Relaxed structures from a DFT study of interstitial Si in YOF (R-3m)

They can include metastable forms and reference structures, such as a clean host or a free molecule. Learned potentials proposed many of the starting structures, and made any amorphous part.

A periodic cell (F22O22SiY22, charge -2), relaxed in DD-RSH-CAM:
67
Lattice="7.5924 -6.5752 0 -7.5924 -2.1917 6.2998 -1.8981 -7.6711 -6.2998" pbc="T T T"
F 1.977 -11.902 -5.599
F -0.074 -8.737 -5.617
Y 3.849 -13.139 -4.56
Y -1.961 -9.859 -4.595
Y 1.9 -9.779 -4.524
O 1.999 -14.176 -4.02
O 3.752 -10.94 -3.971
O -1.894 -7.662 -3.99
O 1.847 -7.629 -4.022
O 0.052 -10.778 -3.898
O -2.024 -9.881 -2.384
O 5.678 -9.858 -2.396
O 0.031 -13.026 -2.258
O 1.901 -9.796 -2.255
O -3.766 -6.541 -2.279
O -0.033 -6.598 -2.245
Y -3.889 -10.959 -1.803
Y 5.66 -7.671 -1.794
Y -5.737 -7.649 -1.767
Y -0.06 -10.924 -1.724
Y 3.768 -10.919 -1.714
Y -1.95 -7.716 -1.721
Y 1.887 -7.65 -1.725
Y -0.095 -4.382 -1.688
F -3.952 -8.907 -0.796
F -0.157 -2.09 -0.751
F 1.896 -12.07 -0.721
F -5.786 -11.986 -0.675
F -1.978 -12.032 -0.739
F 3.999 -8.784 -0.699
F -7.659 -8.744 -0.716
F -0.418 -8.982 -0.605
F -1.923 -5.101 -0.554
F 2.279 -5.773 -0.494
F 1.873 -8.591 0.31
F -2.671 -7.315 0.374
F 0.646 -3.925 0.403
F -1.947 -14.243 0.691
F -0.004 -11.16 0.687
F -3.863 -10.982 0.681
F -5.746 -7.692 0.65
F 5.72 -7.578 0.714
F -4.015 -4.384 0.683
Si -0.062 -6.595 1.533
Y -1.972 -12.116 1.696
Y -7.643 -8.781 1.741
Y -3.819 -8.762 1.703
Y 0.08 -9.145 1.751
Y 3.6 -8.696 1.765
Y -5.794 -5.609 1.802
Y -2.307 -5.38 1.792
Y 2.115 -5.22 1.776
O -1.964 -9.926 2.183
O -2.045 -3.229 2.216
O -7.663 -6.651 2.318
O 1.923 -10.112 2.444
O 1.283 -7.275 2.422
O -3.99 -6.621 2.415
O -3.814 -8.82 3.928
O -0.06 -8.865 3.995
O -2.064 -5.439 4.014
O -3.913 -2.166 3.974
O -5.78 -5.605 4.124
Y 0.011 -6.613 4.298
Y -3.836 -6.624 4.616
Y -5.762 -3.325 4.612
F -1.941 -7.665 5.561

A periodic cell (F22O22SiY22, charge -3, net moment 1 μB), relaxed in DD-RSH-CAM:
67
Lattice="7.5924 -6.5752 0 -7.5924 -2.1917 6.2998 -1.8981 -7.6711 -6.2998" pbc="T T T"
F 1.957 -11.89 -5.597
F -0.085 -8.755 -5.629
Y 3.847 -13.127 -4.561
Y -1.963 -9.87 -4.594
Y 1.909 -9.787 -4.534
O 1.992 -14.143 -4.015
O 3.746 -10.943 -3.986
O -1.892 -7.661 -3.994
O 1.85 -7.638 -4.031
O 0.046 -10.783 -3.916
O -2.028 -9.869 -2.389
O 5.587 -9.88 -2.375
O 0.029 -13.019 -2.261
O -5.782 -9.809 -2.312
O 1.891 -9.792 -2.265
O -3.754 -6.545 -2.28
O -0.017 -6.602 -2.227
Y -3.892 -10.947 -1.794
Y 5.684 -7.689 -1.841
Y -5.739 -7.642 -1.764
Y -0.07 -10.916 -1.737
Y 3.748 -10.931 -1.711
Y -1.932 -7.703 -1.71
Y 1.901 -7.648 -1.714
Y -0.123 -4.31 -1.736
F -3.936 -8.896 -0.777
F 1.905 -12.069 -0.747
F -5.786 -11.973 -0.677
F -1.985 -12.019 -0.747
F -7.628 -8.74 -0.688
F 3.988 -8.741 -0.706
F -0.188 -2.1 -0.709
F -0.443 -9 -0.599
F -1.895 -5.109 -0.575
F 2.338 -5.829 -0.449
F 1.859 -8.633 0.302
F -2.689 -7.27 0.363
F 0.627 -3.961 0.394
F 0.01 -11.184 0.602
F -3.989 -4.387 0.643
F -1.957 -14.238 0.669
F -3.872 -10.988 0.665
F -5.74 -7.67 0.656
F 5.706 -7.58 0.744
Si -0.076 -6.67 1.536
Y -1.925 -12.081 1.727
Y -7.637 -8.803 1.733
Y -3.827 -8.727 1.696
Y 0.1 -9.229 1.815
Y 3.614 -8.67 1.754
Y -2.299 -5.387 1.781
Y 2.074 -5.237 1.763
Y -5.846 -5.57 1.862
O -2.016 -9.887 2.151
O -2.039 -3.237 2.215
O -7.684 -6.725 2.303
O 2.057 -10.081 2.442
O 1.297 -7.292 2.424
O -4.001 -6.591 2.415
O -3.814 -8.814 3.918
O -2.069 -5.43 4.018
O -0.047 -8.806 4.065
O -5.743 -5.641 4.171
Y 0.008 -6.595 4.3
Y -3.823 -6.642 4.615
Y -5.779 -3.348 4.591
F -1.966 -7.673 5.587

A periodic cell (F22O22SiY22, charge -4), relaxed in DD-RSH-CAM:
67
Lattice="7.5924 -6.5752 0 -7.5924 -2.1917 6.2998 -1.8981 -7.6711 -6.2998" pbc="T T T"
F 0.004 -8.704 -5.282
Y 1.952 -9.898 -4.676
Y 3.812 -13.077 -4.583
O 2.053 -14.193 -4.005
O -0.034 -11.108 -3.99
O -2.002 -7.664 -4.042
O 1.952 -7.625 -3.994
O 3.857 -10.956 -3.84
O 1.863 -9.896 -2.358
O -1.859 -9.872 -2.313
O 5.72 -9.889 -2.285
O -5.562 -9.841 -2.289
O -0.121 -6.699 -2.298
O -3.851 -6.608 -2.275
O -0.028 -13.097 -2.018
Y -1.976 -7.711 -1.769
Y 1.908 -7.703 -1.804
Y -3.762 -10.995 -1.703
Y 3.802 -10.998 -1.691
Y -0.001 -10.936 -1.72
Y -5.744 -7.757 -1.716
Y 5.698 -7.724 -1.736
F 1.897 -5.503 -1.633
Y 0.036 -4.3 -1.643
F 1.958 -12.001 -0.657
F -5.695 -11.672 -0.722
F 0.044 -8.821 -0.669
F 3.725 -8.821 -0.746
F -2.046 -5.698 -0.705
F 0.031 -1.855 -0.735
F -1.963 -12.01 -0.632
F -3.792 -8.818 -0.638
F -7.633 -8.885 -0.548
F -4.501 -13.573 0.239
F -1.11 -3.81 0.261
Si 1.93 -3.942 0.524
F 1.906 -7.615 0.552
F -1.845 -14.222 0.711
F -0.013 -11.038 0.657
F -1.9 -7.782 0.681
F 5.608 -7.793 0.703
F -5.72 -7.68 0.666
F -3.787 -4.365 0.72
F -3.774 -10.962 0.805
Y -0.08 -2.23 1.628
Y -5.703 -5.508 1.745
Y -1.978 -5.409 1.733
Y -1.878 -12.079 1.776
Y -7.613 -8.788 1.818
Y -3.728 -8.773 1.791
Y 0.059 -8.723 1.766
Y 3.742 -8.71 1.822
O 1.888 -9.935 2.148
Y 1.878 -5.93 2.134
O -1.86 -9.928 2.276
O -7.58 -6.593 2.34
O -3.803 -6.588 2.278
O -0.199 -6.533 2.276
O -1.921 -3.293 2.447
O -0.128 -8.794 3.941
O -5.669 -5.311 3.902
O -3.673 -8.811 3.993
O -1.911 -5.498 4
Y -5.692 -3.125 4.423
Y -0.006 -6.693 4.57
Y -3.788 -6.496 4.636
F -1.769 -7.888 5.653

A periodic cell (F22O22SiY22, charge +3, atomic moments summing to 0.6 μB), relaxed in r2SCAN:
67
Lattice="7.5924 -6.5752 0 -7.5924 -2.1917 6.2998 -1.8981 -7.6711 -6.2998" pbc="T T T"
F 0.013 -8.776 -5.611
Y 3.816 -13.199 -4.559
Y 1.924 -9.858 -4.584
Y -1.73 -9.727 -4.399
O 3.81 -10.999 -4.044
O 1.936 -7.699 -4.015
O -1.845 -7.628 -3.962
O 0.042 -10.949 -3.947
O -0.081 -13.209 -2.328
O 1.919 -9.883 -2.303
O -3.81 -6.641 -2.307
O 0.07 -6.615 -2.303
O -5.777 -9.857 -2.236
O -1.87 -9.856 -2.215
O 5.676 -9.945 -2.066
Y 3.663 -11.082 -1.875
Y 0.173 -4.48 -1.871
Y -0.002 -10.977 -1.686
Y -3.814 -10.867 -1.699
Y -5.709 -7.669 -1.695
Y -1.867 -7.667 -1.67
Y 1.924 -7.715 -1.734
Y 5.706 -7.602 -1.749
Y -1.835 -14.283 -1.579
F -5.672 -12.082 -0.679
F 1.839 -12.11 -0.723
F -3.891 -8.79 -0.702
F 0.11 -8.805 -0.689
F -1.869 -5.583 -0.731
F 1.933 -5.509 -0.683
F -0.009 -2.298 -0.667
F -1.898 -12.081 -0.642
F -7.545 -8.735 -0.611
F 3.86 -8.77 -0.525
Y -1.9 -3.683 0.307
F -1.895 -8.007 0.577
F 5.795 -7.737 0.643
F -3.941 -4.354 0.604
F -1.88 -14.28 0.715
F -3.759 -10.968 0.683
F 0.015 -10.982 0.707
F 3.76 -4.404 0.713
F 0.136 -4.328 0.651
F -5.552 -7.599 0.815
F 1.775 -7.596 0.835
Y -1.895 -12.095 1.74
Y -7.53 -8.779 1.734
Y -3.744 -8.836 1.712
Y -0.068 -8.83 1.715
Y -5.68 -5.444 1.693
Y 1.874 -5.423 1.756
Y 3.584 -8.629 1.888
O 1.836 -9.881 2.331
O -7.571 -6.564 2.269
O -3.359 -6.595 2.326
O -0.391 -6.587 2.324
O 3.768 -6.525 2.322
O -1.928 -3.04 2.328
O -1.885 -9.964 2.367
Si -1.879 -5.867 2.409
O -5.578 -5.551 3.927
O -3.79 -8.76 4.007
O 0.026 -8.742 4.042
O -1.871 -5.428 4.015
Y -5.709 -3.327 4.602
Y -3.804 -6.626 4.697
F -1.904 -7.643 5.637

A periodic cell (F22O22SiY22, charge +1, atomic moments summing to 0.8 μB), relaxed in r2SCAN:
67
Lattice="7.5924 -6.5752 0 -7.5924 -2.1917 6.2998 -1.8981 -7.6711 -6.2998" pbc="T T T"
F 0.014 -8.812 -5.642
Y -1.869 -9.827 -4.589
Y 3.824 -13.179 -4.532
Y 1.878 -9.894 -4.539
O -0.016 -10.967 -3.975
O 3.792 -10.985 -4.01
O -1.871 -7.672 -4.032
O 1.864 -7.73 -4.022
O -5.677 -9.899 -2.297
O -1.91 -9.871 -2.3
O 1.881 -9.893 -2.287
O 5.677 -9.816 -2.329
O -3.765 -6.594 -2.258
O -0.004 -6.575 -2.297
O 0.07 -13.162 -2.218
O 3.638 -6.65 -2.239
Y -3.794 -10.974 -1.776
Y 3.786 -10.943 -1.764
Y -1.882 -7.699 -1.758
Y 5.668 -7.593 -1.756
Y -0.043 -4.343 -1.805
Y -0.006 -10.962 -1.706
Y -5.63 -7.691 -1.705
Y 1.836 -7.731 -1.695
Y -1.736 -14.273 -1.647
F -1.873 -5.393 -0.8
F -5.672 -12.125 -0.689
F -1.957 -12.097 -0.743
F 1.933 -12.054 -0.654
F -3.806 -8.844 -0.676
F -0.01 -8.806 -0.66
F 3.791 -8.82 -0.662
F -0.025 -2.16 -0.728
F -7.509 -8.78 -0.644
F 1.795 -5.521 -0.597
F -1.89 -7.591 0.513
F 0.07 -4.285 0.608
F -1.837 -14.248 0.686
F -3.826 -11.019 0.665
F -0.012 -10.998 0.677
F -5.611 -7.66 0.745
F 1.907 -7.69 0.707
F 5.686 -7.683 0.677
F -3.769 -4.436 0.703
F 3.757 -4.402 0.781
Y -1.74 -5.265 1.412
Y -1.902 -12.071 1.719
Y -3.869 -8.928 1.691
Y -7.577 -8.773 1.747
Y 3.779 -8.76 1.725
Y -5.702 -5.459 1.725
Y -0.05 -8.708 1.76
Y 1.952 -5.484 1.811
O -1.93 -9.91 2.232
O 1.878 -9.877 2.277
O -7.576 -6.572 2.27
O 3.827 -6.597 2.33
O 0.105 -6.469 2.287
O -1.872 -3.267 2.265
O -3.699 -6.62 2.389
Si -2.217 -7.095 3.136
O -1.921 -5.586 3.912
O 0.084 -8.753 4.044
O -5.71 -5.499 4.008
Y -5.679 -3.302 4.559
Y -4.057 -6.635 4.864
F -1.912 -7.633 5.776

A periodic cell (F22O22SiY22, charge -1, atomic moments summing to 0.5 μB), relaxed in r2SCAN:
67
Lattice="7.5924 -6.5752 0 -7.5924 -2.1917 6.2998 -1.8981 -7.6711 -6.2998" pbc="T T T"
F 0.184 -8.79 -5.543
Y -1.875 -9.89 -4.591
Y 1.921 -9.912 -4.582
Y 3.809 -13.217 -4.547
O 3.756 -11.107 -4.034
O -0.052 -10.988 -3.999
O -1.909 -7.718 -4.022
O 2.038 -7.737 -4.023
O 1.894 -14.253 -3.924
O 1.705 -9.947 -2.391
O 4.456 -9.133 -2.405
O 0.157 -6.833 -2.401
O 0.009 -13.168 -2.29
O -5.701 -9.903 -2.271
O -1.936 -9.886 -2.288
O -3.789 -6.698 -2.219
Y 2.09 -7.848 -1.77
Y 0.298 -4.746 -1.756
Y 3.419 -11.141 -1.749
Y -3.805 -10.967 -1.733
Y -0.093 -10.986 -1.723
Y -5.702 -7.749 -1.693
Y -1.845 -7.715 -1.722
Si 5.697 -9.938 -1.565
F -5.647 -12.059 -0.68
F -3.809 -8.855 -0.654
F -7.564 -8.793 -0.666
F 0.018 -8.825 -0.659
F 2.023 -5.634 -0.673
F 1.724 -12.16 -0.644
F -1.9 -12.07 -0.64
F -1.218 -5.927 -0.433
F 0.057 -1.369 -0.385
F 3.089 -9.285 -0.299
F 5.324 -7.589 0.522
F 0.233 -4.158 0.504
F -3.761 -4.859 0.552
F -1.818 -14.254 0.726
F -3.718 -11.039 0.714
F -0.001 -11.018 0.735
F -1.956 -7.798 0.732
F -5.645 -7.727 0.718
F 3.772 -4.422 0.678
F 1.877 -7.59 0.792
Y -7.54 -8.861 1.706
Y 0.063 -8.744 1.668
Y -1.919 -5.514 1.704
Y 1.908 -5.47 1.743
Y -1.915 -12.076 1.832
Y -3.73 -8.815 1.775
Y 3.774 -8.753 1.759
Y -5.685 -5.535 1.767
O -1.909 -3.289 2.227
O 1.942 -9.943 2.295
O -1.763 -9.832 2.276
O -7.539 -6.675 2.333
O -0.013 -6.469 2.253
O -3.785 -6.616 2.373
O 0.141 -8.603 3.875
O -1.87 -5.447 3.997
O -3.746 -8.69 4.056
O -5.658 -5.496 4.092
Y -1.755 -9.531 4.52
Y 0.043 -6.503 4.548
Y -3.739 -6.544 4.595
Y -5.703 -3.295 4.568
F -1.796 -7.533 5.654
